Relaxed structures: ScAgZn2

Films of ScAgZn2 with (110) faces were cut to different thicknesses. Each has the bulk's composition, and bare surfaces. The in-plane lattice was held at the bulk's, and all atoms relaxed.

The (110) surface of ScAgZn2 (F-43m), 4.5 Å film, relaxed in r2SCAN:
8
Lattice="6.4242 0 0 0 4.5426 0 0 0 15.2541" pbc="T T F"
Ag 4.899 0 6.17
Zn 1.5 0 6.251
Zn 0.074 2.271 6.699
Sc 3.163 2.271 6.766
Sc 6.375 0 8.488
Zn 3.286 0 8.555
Zn 4.712 2.271 9.004
Ag 1.687 2.271 9.084

The (110) surface of ScAgZn2 (F-43m), 4.5 Å film, relaxed in PBEsol:
8
Lattice="6.3745 0 0 0 4.5075 0 0 0 15.2541" pbc="T T F"
Ag 4.877 0 6.219
Zn 1.481 0 6.258
Zn 0.049 2.254 6.725
Sc 3.154 2.254 6.744
Zn 3.237 0 8.529
Sc 6.342 0 8.51
Ag 1.69 2.254 9.035
Zn 4.668 2.254 8.996

The (110) surface of ScAgZn2 (F-43m), 6.8 Å film, relaxed in r2SCAN:
12
Lattice="6.4242 0 0 0 4.5426 0 0 0 17.5082" pbc="T T F"
Zn 1.422 0 6.282
Ag 4.915 0 6.432
Sc 3.162 2.271 6.379
Zn 0.037 2.271 6.727
Sc 0.05 0 8.754
Zn 3.252 0 8.754
Ag 1.829 2.271 8.754
Zn 4.705 2.271 8.754
Zn 0.037 2.271 10.781
Ag 4.915 0 11.076
Sc 3.162 2.271 11.129
Zn 1.422 0 11.226

The (110) surface of ScAgZn2 (F-43m), 6.8 Å film, relaxed in PBEsol:
12
Lattice="6.3745 0 0 0 4.5075 0 0 0 17.5082" pbc="T T F"
Zn 1.422 0 6.313
Sc 3.148 2.254 6.395
Ag 4.871 0 6.467
Zn 0.027 2.254 6.741
Sc 0.054 0 8.754
Zn 3.223 0 8.754
Ag 1.81 2.254 8.754
Zn 4.663 2.254 8.754
Zn 0.027 2.254 10.767
Ag 4.871 0 11.042
Sc 3.148 2.254 11.113
Zn 1.422 0 11.195

The (110) surface of ScAgZn2 (F-43m), 9.0 Å film, relaxed in r2SCAN:
16
Lattice="6.4242 0 0 0 4.5426 0 0 0 19.7623" pbc="T T F"
Zn 1.456 0 6.158
Ag 4.809 0 6.386
Sc 3.092 2.271 6.453
Zn 0.065 2.271 6.701
Sc 0.081 0 8.571
Zn 3.244 0 8.767
Zn 4.763 2.271 8.763
Ag 1.764 2.271 8.891
Ag 4.976 0 10.872
Zn 1.55 0 10.999
Zn 0.031 2.271 10.995
Sc 3.293 2.271 11.192
Zn 3.277 0 13.061
Sc 6.304 0 13.31
Ag 1.597 2.271 13.377
Zn 4.668 2.271 13.605

The (110) surface of ScAgZn2 (F-43m), 9.0 Å film, relaxed in PBEsol:
16
Lattice="6.3745 0 0 0 4.5075 0 0 0 19.7623" pbc="T T F"
Zn 1.46 0 6.223
Ag 4.784 0 6.427
Sc 3.097 2.254 6.465
Zn 0.044 2.254 6.721
Sc 0.067 0 8.604
Zn 3.216 0 8.774
Zn 4.719 2.254 8.778
Ag 1.739 2.254 8.867
Ag 4.926 0 10.895
Zn 1.531 0 10.985
Zn 0.028 2.254 10.988
Sc 3.254 2.254 11.158
Zn 3.231 0 13.042
Sc 6.284 0 13.297
Ag 1.596 2.254 13.335
Zn 4.647 2.254 13.54

The (110) surface of ScAgZn2 (F-43m), 11.3 Å film, relaxed in r2SCAN:
20
Lattice="6.4242 0 0 0 4.5426 0 0 0 22.0164" pbc="T T F"
Zn 1.381 0 6.15
Ag 4.791 0 6.444
Sc 3.05 2.271 6.384
Zn 0.076 2.271 6.642
Sc 0.05 0 8.641
Zn 4.779 2.271 8.638
Zn 3.26 0 8.804
Ag 1.724 2.271 8.815
Zn 1.621 0 11.008
Ag 4.96 0 11.008
Zn 0.043 2.271 11.008
Sc 3.337 2.271 11.008
Zn 3.26 0 13.213
Ag 1.724 2.271 13.202
Sc 0.05 0 13.376
Zn 4.779 2.271 13.379
Zn 0.076 2.271 15.374
Ag 4.791 0 15.573
Sc 3.05 2.271 15.632
Zn 1.381 0 15.867

The (110) surface of ScAgZn2 (F-43m), 11.3 Å film, relaxed in PBEsol:
20
Lattice="6.3745 0 0 0 4.5075 0 0 0 22.0164" pbc="T T F"
Zn 1.419 0 6.265
Sc 3.076 2.254 6.406
Ag 4.781 0 6.485
Zn 0.05 2.254 6.676
Sc 0.035 0 8.688
Zn 4.73 2.254 8.683
Zn 3.217 0 8.797
Ag 1.703 2.254 8.798
Zn 1.605 0 11.008
Ag 4.878 0 11.008
Zn 0.033 2.254 11.008
Sc 3.274 2.254 11.008
Zn 3.217 0 13.22
Ag 1.703 2.254 13.218
Sc 0.035 0 13.329
Zn 4.73 2.254 13.334
Zn 0.05 2.254 15.341
Ag 4.781 0 15.531
Sc 3.076 2.254 15.61
Zn 1.419 0 15.752
